Relaxed structures: C18H18Cl2N2O2

Biaxial strain was applied to C18H18Cl2N2O2 in the (010) plane. Positive strain is tensile. The atoms and the rest of the lattice relaxed, so that the only stress is the imposed one.

C18H18Cl2N2O2 (P-1), relaxed in r2SCAN+D3(BJ):
{"group": "P-1", "cell": {"a": 4.159, "b": 8.785, "c": 11.914, "alpha": 70.04, "beta": 88.05, "gamma": 83.24}, "sites": [["C", "2i", 0.0236, 0.0171, 0.7239], ["C", "2i", 0.0404, 0.2224, 0.5313], ["C", "2i", 0.1432, 0.0671, 0.6086], ["C", "2i", 0.1782, 0.6726, 0.432], ["C", "2i", 0.1966, 0.879, 0.2375], ["C", "2i", 0.2961, 0.7227, 0.3163], ["C", "2i", 0.3505, 0.3878, 0.9647], ["C", "2i", 0.3979, 0.5405, 0.8829], ["C", "2i", 0.4545, 0.3488, 0.0823], ["Cl", "2i", 0.1902, 0.2887, 0.3862], ["H", "2i", 0.0474, 0.323, 0.8627], ["H", "2i", 0.099, 0.8958, 0.7851], ["H", "2i", 0.127, 0.1826, 0.9958], ["H", "2i", 0.2547, 0.552, 0.4934], ["H", "2i", 0.3145, 0.9855, 0.5799], ["H", "2i", 0.3147, 0.5744, 0.7914], ["H", "2i", 0.417, 0.2309, 0.1469], ["H", "2i", 0.469, 0.6409, 0.2882], ["H", "2i", 0.4825, 0.8552, 0.1104], ["N", "2i", 0.2173, 0.272, 0.9277], ["O", "2i", 0.3036, 0.9342, 0.124]]}

C18H18Cl2N2O2 (P-1), relaxed in rVV10:
{"group": "P-1", "cell": {"a": 4.136, "b": 8.846, "c": 11.994, "alpha": 69.91, "beta": 88.81, "gamma": 82.63}, "sites": [["C", "2i", 0.0331, 0.0137, 0.7204], ["C", "2i", 0.044, 0.2226, 0.5291], ["C", "2i", 0.1493, 0.0653, 0.6053], ["C", "2i", 0.1736, 0.672, 0.4332], ["C", "2i", 0.1852, 0.8817, 0.2399], ["C", "2i", 0.2874, 0.7234, 0.3174], ["C", "2i", 0.3564, 0.3853, 0.9656], ["C", "2i", 0.4048, 0.5363, 0.8818], ["C", "2i", 0.453, 0.3507, 0.0841], ["Cl", "2i", 0.1891, 0.2911, 0.3834], ["H", "2i", 0.0525, 0.3157, 0.8642], ["H", "2i", 0.1098, 0.8909, 0.7807], ["H", "2i", 0.1461, 0.1757, 0.9985], ["H", "2i", 0.2529, 0.5499, 0.4936], ["H", "2i", 0.3196, 0.983, 0.5759], ["H", "2i", 0.327, 0.5669, 0.7894], ["H", "2i", 0.4135, 0.2345, 0.1502], ["H", "2i", 0.4592, 0.641, 0.2885], ["H", "2i", 0.4683, 0.8589, 0.1108], ["N", "2i", 0.2292, 0.2666, 0.9295], ["O", "2i", 0.2882, 0.9391, 0.1257]]}

C18H18Cl2N2O2 (P-1), relaxed in r2SCAN+rVV10:
{"group": "P-1", "cell": {"a": 4.15, "b": 8.75, "c": 11.865, "alpha": 70.11, "beta": 88.03, "gamma": 83.35}, "sites": [["C", "2i", 0.0235, 0.0167, 0.7242], ["C", "2i", 0.0415, 0.2224, 0.5308], ["C", "2i", 0.1447, 0.0668, 0.6086], ["C", "2i", 0.179, 0.6724, 0.4327], ["C", "2i", 0.1986, 0.8791, 0.2373], ["C", "2i", 0.2985, 0.7225, 0.3167], ["C", "2i", 0.3472, 0.3882, 0.9645], ["C", "2i", 0.3956, 0.5416, 0.8826], ["C", "2i", 0.4535, 0.348, 0.0823], ["Cl", "2i", 0.1934, 0.2891, 0.3854], ["H", "2i", 0.0413, 0.3246, 0.8615], ["H", "2i", 0.0993, 0.8952, 0.7859], ["H", "2i", 0.1183, 0.1833, 0.9952], ["H", "2i", 0.2554, 0.5515, 0.4946], ["H", "2i", 0.3104, 0.5761, 0.7908], ["H", "2i", 0.3176, 0.985, 0.5799], ["H", "2i", 0.4153, 0.2295, 0.1469], ["H", "2i", 0.473, 0.6405, 0.2886], ["H", "2i", 0.488, 0.8555, 0.1103], ["N", "2i", 0.2107, 0.2726, 0.927], ["O", "2i", 0.3072, 0.9346, 0.1235]]}

C18H18Cl2N2O2 (P-1), -1% biaxial strain in the (010) plane, relaxed in r2SCAN+D3(BJ):
{"group": "P-1", "cell": {"a": 4.159, "b": 8.794, "c": 11.721, "alpha": 70.77, "beta": 88.03, "gamma": 83.31}, "sites": [["C", "2i", 0.0204, 0.0177, 0.7233], ["C", "2i", 0.0441, 0.2229, 0.5304], ["C", "2i", 0.1446, 0.0682, 0.6074], ["C", "2i", 0.1769, 0.6731, 0.4319], ["C", "2i", 0.2023, 0.8793, 0.237], ["C", "2i", 0.2994, 0.7236, 0.3155], ["C", "2i", 0.3456, 0.388, 0.9653], ["C", "2i", 0.3886, 0.5398, 0.8826], ["C", "2i", 0.459, 0.3496, 0.0831], ["Cl", "2i", 0.1994, 0.2895, 0.3845], ["H", "2i", 0.037, 0.3224, 0.8634], ["H", "2i", 0.0941, 0.897, 0.7841], ["H", "2i", 0.1173, 0.1845, 0.9978], ["H", "2i", 0.2521, 0.553, 0.4931], ["H", "2i", 0.2977, 0.5731, 0.7911], ["H", "2i", 0.3177, 0.9874, 0.5779], ["H", "2i", 0.4253, 0.2323, 0.1482], ["H", "2i", 0.4741, 0.6426, 0.2865], ["H", "2i", 0.4937, 0.8565, 0.1091], ["N", "2i", 0.2076, 0.2722, 0.9286], ["O", "2i", 0.3137, 0.9351, 0.123]]}

C18H18Cl2N2O2 (P-1), -1% biaxial strain in the (010) plane, relaxed in rVV10:
{"group": "P-1", "cell": {"a": 4.094, "b": 8.905, "c": 11.876, "alpha": 70.55, "beta": 88.81, "gamma": 82.56}, "sites": [["C", "2i", 0.0305, 0.0137, 0.7189], ["C", "2i", 0.0467, 0.223, 0.529], ["C", "2i", 0.1491, 0.0661, 0.6033], ["C", "2i", 0.1703, 0.6727, 0.4309], ["C", "2i", 0.1871, 0.8828, 0.239], ["C", "2i", 0.2861, 0.7249, 0.3146], ["C", "2i", 0.3541, 0.3849, 0.9666], ["C", "2i", 0.3982, 0.5338, 0.8818], ["C", "2i", 0.4576, 0.3526, 0.0851], ["Cl", "2i", 0.1944, 0.292, 0.3828], ["H", "2i", 0.0456, 0.3129, 0.8662], ["H", "2i", 0.1046, 0.8912, 0.7776], ["H", "2i", 0.1423, 0.1767, 0.0014], ["H", "2i", 0.2482, 0.551, 0.4899], ["H", "2i", 0.315, 0.5626, 0.7894], ["H", "2i", 0.3187, 0.9846, 0.5722], ["H", "2i", 0.4214, 0.238, 0.1521], ["H", "2i", 0.4576, 0.6432, 0.284], ["H", "2i", 0.4728, 0.8609, 0.1085], ["N", "2i", 0.2248, 0.2657, 0.9316], ["O", "2i", 0.2924, 0.9407, 0.1245]]}

C18H18Cl2N2O2 (P-1), -1% biaxial strain in the (010) plane, relaxed in r2SCAN+rVV10:
{"group": "P-1", "cell": {"a": 4.141, "b": 8.766, "c": 11.685, "alpha": 70.77, "beta": 88.08, "gamma": 83.45}, "sites": [["C", "2i", 0.0198, 0.0172, 0.7239], ["C", "2i", 0.0442, 0.2227, 0.5302], ["C", "2i", 0.1452, 0.0677, 0.6076], ["C", "2i", 0.1782, 0.673, 0.4324], ["C", "2i", 0.2046, 0.8797, 0.2367], ["C", "2i", 0.3021, 0.7236, 0.3157], ["C", "2i", 0.3425, 0.3884, 0.9649], ["C", "2i", 0.388, 0.5407, 0.8821], ["C", "2i", 0.4565, 0.3491, 0.0831], ["Cl", "2i", 0.2014, 0.2898, 0.384], ["H", "2i", 0.0318, 0.3243, 0.8616], ["H", "2i", 0.0941, 0.8962, 0.7852], ["H", "2i", 0.1078, 0.1857, 0.9968], ["H", "2i", 0.2533, 0.5526, 0.494], ["H", "2i", 0.2963, 0.5746, 0.7902], ["H", "2i", 0.3198, 0.9867, 0.5783], ["H", "2i", 0.421, 0.2313, 0.1484], ["H", "2i", 0.4785, 0.6425, 0.2869], ["H", "2i", 0.4988, 0.8569, 0.1088], ["N", "2i", 0.2014, 0.2731, 0.9277], ["O", "2i", 0.3172, 0.9355, 0.1223]]}

C18H18Cl2N2O2 (P-1), -2% biaxial strain in the (010) plane, relaxed in r2SCAN+D3(BJ):
{"group": "P-1", "cell": {"a": 4.117, "b": 8.855, "c": 11.602, "alpha": 71.32, "beta": 88.03, "gamma": 83.53}, "sites": [["C", "2i", 0.0175, 0.0181, 0.7221], ["C", "2i", 0.0465, 0.2231, 0.53], ["C", "2i", 0.1442, 0.0692, 0.6056], ["C", "2i", 0.174, 0.6741, 0.4303], ["C", "2i", 0.2046, 0.8802, 0.2362], ["C", "2i", 0.2987, 0.7252, 0.3132], ["C", "2i", 0.3439, 0.3871, 0.9664], ["C", "2i", 0.3825, 0.5372, 0.8826], ["C", "2i", 0.4635, 0.3513, 0.084], ["Cl", "2i", 0.2049, 0.2903, 0.3834], ["H", "2i", 0.0313, 0.3188, 0.8652], ["H", "2i", 0.089, 0.8979, 0.7817], ["H", "2i", 0.1129, 0.1849, 0.0008], ["H", "2i", 0.2479, 0.5547, 0.4904], ["H", "2i", 0.2866, 0.5685, 0.7912], ["H", "2i", 0.3169, 0.9893, 0.5746], ["H", "2i", 0.4332, 0.2354, 0.15], ["H", "2i", 0.4733, 0.6452, 0.2827], ["H", "2i", 0.4985, 0.8585, 0.1067], ["N", "2i", 0.2038, 0.2707, 0.9307], ["O", "2i", 0.3184, 0.9365, 0.1217]]}

C18H18Cl2N2O2 (P-1), -2% biaxial strain in the (010) plane, relaxed in rVV10:
{"group": "P-1", "cell": {"a": 4.053, "b": 8.976, "c": 11.755, "alpha": 71.08, "beta": 88.81, "gamma": 82.71}, "sites": [["C", "2i", 0.0294, 0.0145, 0.7179], ["C", "2i", 0.0495, 0.2233, 0.5288], ["C", "2i", 0.1499, 0.0675, 0.6017], ["C", "2i", 0.1672, 0.6739, 0.4291], ["C", "2i", 0.1881, 0.8836, 0.2379], ["C", "2i", 0.2848, 0.7266, 0.3121], ["C", "2i", 0.3528, 0.3843, 0.9676], ["C", "2i", 0.3929, 0.5313, 0.8816], ["C", "2i", 0.4618, 0.3546, 0.0863], ["Cl", "2i", 0.1995, 0.2926, 0.3818], ["H", "2i", 0.0416, 0.3099, 0.8675], ["H", "2i", 0.1021, 0.8928, 0.7754], ["H", "2i", 0.1387, 0.1777, 0.004], ["H", "2i", 0.2443, 0.5531, 0.487], ["H", "2i", 0.3049, 0.5582, 0.7891], ["H", "2i", 0.3193, 0.9871, 0.5691], ["H", "2i", 0.4287, 0.2415, 0.1541], ["H", "2i", 0.4563, 0.6462, 0.2799], ["H", "2i", 0.4759, 0.8627, 0.1059], ["N", "2i", 0.222, 0.2649, 0.9334], ["O", "2i", 0.2957, 0.942, 0.123]]}

C18H18Cl2N2O2 (P-1), -2% biaxial strain in the (010) plane, relaxed in r2SCAN+rVV10:
{"group": "P-1", "cell": {"a": 4.1, "b": 8.825, "c": 11.567, "alpha": 71.33, "beta": 88.08, "gamma": 83.7}, "sites": [["C", "2i", 0.0169, 0.0175, 0.7226], ["C", "2i", 0.0468, 0.2229, 0.5298], ["C", "2i", 0.1449, 0.0687, 0.6058], ["C", "2i", 0.1754, 0.6742, 0.4308], ["C", "2i", 0.2071, 0.8808, 0.2359], ["C", "2i", 0.3016, 0.7254, 0.3134], ["C", "2i", 0.3409, 0.3874, 0.9659], ["C", "2i", 0.3819, 0.538, 0.8822], ["C", "2i", 0.4612, 0.3507, 0.0841], ["Cl", "2i", 0.207, 0.2905, 0.3828], ["H", "2i", 0.0262, 0.3204, 0.8635], ["H", "2i", 0.0889, 0.8969, 0.7827], ["H", "2i", 0.1036, 0.1857, 0.9999], ["H", "2i", 0.2493, 0.5544, 0.4914], ["H", "2i", 0.2848, 0.57, 0.7904], ["H", "2i", 0.3192, 0.9886, 0.575], ["H", "2i", 0.4293, 0.2342, 0.1501], ["H", "2i", 0.478, 0.6453, 0.2832], ["H", "2i", 0.4964, 0.141, 0.8935], ["N", "2i", 0.1978, 0.2714, 0.9298], ["O", "2i", 0.3221, 0.9372, 0.1211]]}

C18H18Cl2N2O2 (P-1), -3% biaxial strain in the (010) plane, relaxed in r2SCAN+D3(BJ):
{"group": "P-1", "cell": {"a": 4.075, "b": 8.919, "c": 11.483, "alpha": 71.81, "beta": 88.03, "gamma": 83.74}, "sites": [["C", "2i", 0.015, 0.0185, 0.7209], ["C", "2i", 0.049, 0.2234, 0.5295], ["C", "2i", 0.144, 0.0702, 0.6037], ["C", "2i", 0.1713, 0.6751, 0.4289], ["C", "2i", 0.2067, 0.8811, 0.2354], ["C", "2i", 0.2981, 0.7267, 0.3111], ["C", "2i", 0.3423, 0.3865, 0.9672], ["C", "2i", 0.3769, 0.5349, 0.8825], ["C", "2i", 0.4678, 0.3529, 0.085], ["Cl", "2i", 0.2101, 0.2909, 0.3821], ["H", "2i", 0.0272, 0.3158, 0.8661], ["H", "2i", 0.0843, 0.8989, 0.7794], ["H", "2i", 0.1075, 0.1859, 0.0034], ["H", "2i", 0.2441, 0.5564, 0.488], ["H", "2i", 0.2761, 0.5644, 0.7911], ["H", "2i", 0.3162, 0.9911, 0.5713], ["H", "2i", 0.4409, 0.2382, 0.1516], ["H", "2i", 0.4728, 0.6477, 0.2792], ["H", "2i", 0.4974, 0.1398, 0.8957], ["N", "2i", 0.2005, 0.2697, 0.9324], ["O", "2i", 0.3226, 0.9378, 0.1203]]}

C18H18Cl2N2O2 (P-1), -3% biaxial strain in the (010) plane, relaxed in rVV10:
{"group": "P-1", "cell": {"a": 4.012, "b": 9.069, "c": 11.635, "alpha": 71.77, "beta": 88.81, "gamma": 83.12}, "sites": [["C", "2i", 0.0264, 0.0166, 0.7161], ["C", "2i", 0.0523, 0.224, 0.5282], ["C", "2i", 0.1493, 0.0699, 0.5994], ["C", "2i", 0.1635, 0.6751, 0.4273], ["C", "2i", 0.1901, 0.8836, 0.2375], ["C", "2i", 0.2832, 0.7283, 0.3097], ["C", "2i", 0.3531, 0.3824, 0.9699], ["C", "2i", 0.3821, 0.5273, 0.8824], ["C", "2i", 0.4729, 0.3567, 0.0877], ["Cl", "2i", 0.2051, 0.2933, 0.3806], ["H", "2i", 0.0357, 0.3026, 0.8732], ["H", "2i", 0.0961, 0.8961, 0.7721], ["H", "2i", 0.1435, 0.1754, 0.01], ["H", "2i", 0.2393, 0.5557, 0.4838], ["H", "2i", 0.2855, 0.551, 0.7906], ["H", "2i", 0.3176, 0.991, 0.565], ["H", "2i", 0.4484, 0.2452, 0.1568], ["H", "2i", 0.4544, 0.6495, 0.2758], ["H", "2i", 0.4795, 0.8641, 0.1034], ["N", "2i", 0.2218, 0.2614, 0.9378], ["O", "2i", 0.3002, 0.9424, 0.1222]]}

C18H18Cl2N2O2 (P-1), -3% biaxial strain in the (010) plane, relaxed in r2SCAN+rVV10:
{"group": "P-1", "cell": {"a": 4.058, "b": 8.887, "c": 11.448, "alpha": 71.88, "beta": 88.08, "gamma": 83.92}, "sites": [["C", "2i", 0.0147, 0.0177, 0.7215], ["C", "2i", 0.0497, 0.223, 0.5295], ["C", "2i", 0.1451, 0.0695, 0.6041], ["C", "2i", 0.1723, 0.6754, 0.4291], ["C", "2i", 0.209, 0.8817, 0.235], ["C", "2i", 0.3007, 0.7271, 0.3111], ["C", "2i", 0.3394, 0.3868, 0.9668], ["C", "2i", 0.3764, 0.5356, 0.8821], ["C", "2i", 0.4653, 0.3525, 0.085], ["Cl", "2i", 0.2129, 0.2909, 0.3819], ["H", "2i", 0.0216, 0.3172, 0.8646], ["H", "2i", 0.0846, 0.8978, 0.7804], ["H", "2i", 0.0983, 0.1867, 0.0025], ["H", "2i", 0.2452, 0.5564, 0.4887], ["H", "2i", 0.2747, 0.5656, 0.7903], ["H", "2i", 0.319, 0.9903, 0.5718], ["H", "2i", 0.4366, 0.2372, 0.1515], ["H", "2i", 0.4772, 0.648, 0.2793], ["H", "2i", 0.4919, 0.139, 0.896], ["N", "2i", 0.1944, 0.2702, 0.9315], ["O", "2i", 0.3263, 0.9386, 0.1197]]}

C18H18Cl2N2O2 (P-1), -3% biaxial strain in the (010) plane, other dimensions held, relaxed in r2SCAN+D3(BJ):
{"group": "P-1", "cell": {"a": 4.075, "b": 8.71, "c": 11.485, "alpha": 70.68, "beta": 88.03, "gamma": 83.26}, "sites": [["C", "2i", 0.0165, 0.015, 0.7251], ["C", "2i", 0.0462, 0.2229, 0.529], ["C", "2i", 0.1464, 0.0662, 0.6074], ["C", "2i", 0.1795, 0.6718, 0.4331], ["C", "2i", 0.2115, 0.881, 0.2349], ["C", "2i", 0.308, 0.7232, 0.3149], ["C", "2i", 0.3344, 0.3903, 0.9639], ["C", "2i", 0.3834, 0.5435, 0.8804], ["C", "2i", 0.4534, 0.348, 0.084], ["Cl", "2i", 0.2087, 0.2913, 0.381], ["H", "2i", 0.0179, 0.3311, 0.8568], ["H", "2i", 0.0815, 0.1916, 0.9952], ["H", "2i", 0.0906, 0.8928, 0.7871], ["H", "2i", 0.2537, 0.5502, 0.4955], ["H", "2i", 0.2873, 0.5795, 0.7873], ["H", "2i", 0.3238, 0.9845, 0.5778], ["H", "2i", 0.416, 0.2294, 0.1497], ["H", "2i", 0.4861, 0.1418, 0.8938], ["H", "2i", 0.4872, 0.6413, 0.2858], ["N", "2i", 0.185, 0.277, 0.9256], ["O", "2i", 0.3282, 0.9377, 0.1191]]}

C18H18Cl2N2O2 (P-1), -3% biaxial strain in the (010) plane, other dimensions held, relaxed in rVV10:
{"group": "P-1", "cell": {"a": 4.012, "b": 8.81, "c": 11.636, "alpha": 70.45, "beta": 88.8, "gamma": 82.83}, "sites": [["C", "2i", 0.0249, 0.0115, 0.721], ["C", "2i", 0.0489, 0.223, 0.5276], ["C", "2i", 0.1505, 0.0645, 0.6037], ["C", "2i", 0.1738, 0.6718, 0.4325], ["C", "2i", 0.1991, 0.8842, 0.2371], ["C", "2i", 0.2971, 0.7246, 0.3146], ["C", "2i", 0.3417, 0.3871, 0.965], ["C", "2i", 0.3906, 0.5381, 0.8797], ["C", "2i", 0.4532, 0.3503, 0.0857], ["Cl", "2i", 0.2058, 0.2936, 0.3795], ["H", "2i", 0.0228, 0.3215, 0.8596], ["H", "2i", 0.0991, 0.8878, 0.7812], ["H", "2i", 0.1056, 0.1823, 0.9981], ["H", "2i", 0.2506, 0.5489, 0.4931], ["H", "2i", 0.2999, 0.5702, 0.7858], ["H", "2i", 0.3253, 0.9823, 0.5729], ["H", "2i", 0.4142, 0.2338, 0.153], ["H", "2i", 0.4741, 0.6424, 0.2842], ["H", "2i", 0.4968, 0.862, 0.1062], ["N", "2i", 0.1997, 0.2704, 0.928], ["O", "2i", 0.3112, 0.9431, 0.121]]}

C18H18Cl2N2O2 (P-1), -3% biaxial strain in the (010) plane, other dimensions held, relaxed in r2SCAN+rVV10:
{"group": "P-1", "cell": {"a": 4.058, "b": 8.683, "c": 11.449, "alpha": 70.71, "beta": 88.08, "gamma": 83.4}, "sites": [["C", "2i", 0.0164, 0.0146, 0.7255], ["C", "2i", 0.0466, 0.2229, 0.5286], ["C", "2i", 0.1474, 0.066, 0.6074], ["C", "2i", 0.1808, 0.6717, 0.4336], ["C", "2i", 0.2136, 0.8813, 0.2347], ["C", "2i", 0.3107, 0.7232, 0.3151], ["C", "2i", 0.3316, 0.3906, 0.9636], ["C", "2i", 0.3824, 0.5442, 0.88], ["C", "2i", 0.4517, 0.3475, 0.084], ["Cl", "2i", 0.2108, 0.2917, 0.3804], ["H", "2i", 0.0127, 0.3326, 0.8553], ["H", "2i", 0.0727, 0.1926, 0.9943], ["H", "2i", 0.0912, 0.8922, 0.788], ["H", "2i", 0.2551, 0.5499, 0.4966], ["H", "2i", 0.2852, 0.5809, 0.7866], ["H", "2i", 0.3267, 0.9842, 0.578], ["H", "2i", 0.413, 0.2284, 0.1497], ["H", "2i", 0.4812, 0.1414, 0.894], ["H", "2i", 0.4915, 0.6413, 0.2862], ["N", "2i", 0.1792, 0.2776, 0.9248], ["O", "2i", 0.3316, 0.9382, 0.1186]]}
